Relaxed structures: WMoN3F3

Biaxial strain was applied to WMoN3F3 in the (100) plane. Positive strain is tensile. Indices refer to the conventional cell of the ordered crystal (Cm). The atoms and the rest of the lattice relaxed, so that the only stress is the imposed one.

WMoN3F3 (Cm), relaxed in PBEsol (VASP):
{"group": "Cm", "cell": {"a": 7.809, "b": 7.985, "c": 3.944, "beta": 90.68}, "sites": [["F", "2a", 0.2489, 0.5, 0.0013], ["F", "4b", 0.0008, 0.2518, 0.0009], ["Mo", "2a", 0.0163, 0, 0.9344], ["N", "2a", 0.003, 0.5, 0.5033], ["N", "2a", 0.2491, 0, 0.9974], ["N", "2a", 0.4964, 0.5, 0.5045], ["W", "2a", 0.4846, 0, 0.0573]]}

WMoN3F3 (Cm), -2.4% biaxial strain in the (100) plane, relaxed in PBEsol (VASP):
{"group": "Cm", "cell": {"a": 7.857, "b": 7.793, "c": 3.849, "beta": 90.86}, "sites": [["F", "2a", 0.249, 0.5, 0.002], ["F", "4b", 0.0009, 0.2508, 0.0024], ["Mo", "2a", 0.0176, 0, 0.9381], ["N", "2a", 0.0091, 0.5, 0.5093], ["N", "2a", 0.2494, 0, 0.9966], ["N", "2a", 0.4896, 0.5, 0.4977], ["W", "2a", 0.4835, 0, 0.0515]]}

WMoN3F3 (Cm), -1.2% biaxial strain in the (100) plane, relaxed in PBEsol (VASP):
{"group": "Cm", "cell": {"a": 7.831, "b": 7.889, "c": 3.896, "beta": 90.78}, "sites": [["F", "2a", 0.249, 0.5, 0.0019], ["F", "4b", 0.0007, 0.2512, 0.0017], ["Mo", "2a", 0.0169, 0, 0.9358], ["N", "2a", 0.0059, 0.5, 0.5067], ["N", "2a", 0.2493, 0, 0.9968], ["N", "2a", 0.4933, 0.5, 0.5006], ["W", "2a", 0.4841, 0, 0.0549]]}

WMoN3F3 (Cm), +1.2% biaxial strain in the (100) plane, relaxed in PBEsol (VASP):
{"group": "Cm", "cell": {"a": 7.791, "b": 8.08, "c": 3.991, "beta": 90.63}, "sites": [["F", "2a", 0.2489, 0.5, 0.0009], ["F", "4b", 0.0008, 0.2524, 0.0004], ["Mo", "2a", 0.0159, 0, 0.9334], ["N", "2a", 0.001, 0.5, 0.4991], ["N", "2a", 0.249, 0, 0.998], ["N", "2a", 0.4987, 0.5, 0.5088], ["W", "2a", 0.4849, 0, 0.0589]]}

WMoN3F3 (Cm), +2.4% biaxial strain in the (100) plane, relaxed in PBEsol (VASP):
{"group": "Cm", "cell": {"a": 7.777, "b": 8.176, "c": 4.038, "beta": 90.64}, "sites": [["F", "2a", 0.2488, 0.5, 0.0006], ["F", "4b", 0.0008, 0.2532, 0], ["Mo", "2a", 0.0156, 0, 0.9328], ["N", "2a", 0.0002, 0, 0.5135], ["N", "2a", 0.2488, 0, 0.9984], ["N", "2a", 0.4997, 0, 0.4945], ["W", "2a", 0.4853, 0, 0.0603]]}

WMoN3F3 (Cm), +2.4% biaxial strain in the (100) plane, other dimensions held, relaxed in PBEsol (VASP):
{"group": "Cm", "cell": {"a": 7.808, "b": 8.176, "c": 4.038, "beta": 90.69}, "sites": [["F", "2a", 0.2486, 0.5, 0.0004], ["F", "4b", 0.0008, 0.2532, 0.9999], ["Mo", "2a", 0.0161, 0, 0.9341], ["N", "2a", 0.0002, 0, 0.5149], ["N", "2a", 0.2489, 0, 0.9983], ["N", "2a", 0.4995, 0, 0.4934], ["W", "2a", 0.4851, 0, 0.0591]]}
